Relaxed structures: B2Al2P3As

In B2Al2P3As, a fraction x of the As atoms was replaced by Sb. Every composition used one cell of 16 atoms with 2 of these sites, and the atoms and the lattice relaxed.

B2Al2P3As (Amm2), relaxed in r2SCAN (VASP):
{"group": "Amm2", "cell": {"a": 3.541, "b": 7.035, "c": 10.525}, "sites": [["Al", "4e", 0.5, 0.2435, 0.2474], ["As", "2b", 0.5, 0, 0.8935], ["B", "2a", 0, 0, 0.0045], ["B", "2a", 0, 0, 0.5003], ["P", "2b", 0.5, 0, 0.3963], ["P", "4d", 0, 0.2487, 0.1053]]}

B4Al4P6SbAs (Imm2), relaxed in PBEsol (VASP):
{"group": "Imm2", "cell": {"a": 7.056, "b": 7.153, "c": 10.669}, "sites": [["Al", "4c", 0.2255, 0, 0.2402], ["Al", "4c", 0.2428, 0.5, 0.2486], ["As", "2a", 0, 0, 0.8962], ["B", "4d", 0, 0.2421, 0.0071], ["B", "4d", 0, 0.2515, 0.5021], ["P", "2a", 0, 0, 0.4018], ["P", "2b", 0, 0.5, 0.3991], ["P", "8e", 0.2466, 0.2511, 0.1047], ["Sb", "2b", 0, 0.5, 0.8881]]}

B2Al2P3Sb (Amm2), relaxed in r2SCAN (VASP):
{"group": "Amm2", "cell": {"a": 3.644, "b": 7.188, "c": 10.785}, "sites": [["Al", "4e", 0.5, 0.2303, 0.7581], ["B", "2a", 0, 0, 0.499], ["B", "2a", 0, 0, 0.9878], ["P", "2b", 0.5, 0, 0.6021], ["P", "4d", 0, 0.2453, 0.8932], ["Sb", "2b", 0.5, 0, 0.1087]]}

B2Al2P3Sb (Amm2), relaxed in PBEsol (VASP):
{"group": "Amm2", "cell": {"a": 3.63, "b": 7.082, "c": 10.828}, "sites": [["Al", "4d", 0, 0.2255, 0.759], ["B", "2b", 0.5, 0, 0.4965], ["B", "2b", 0.5, 0, 0.9897], ["P", "2a", 0, 0, 0.597], ["P", "4e", 0.5, 0.2447, 0.8944], ["Sb", "2a", 0, 0, 0.11]]}
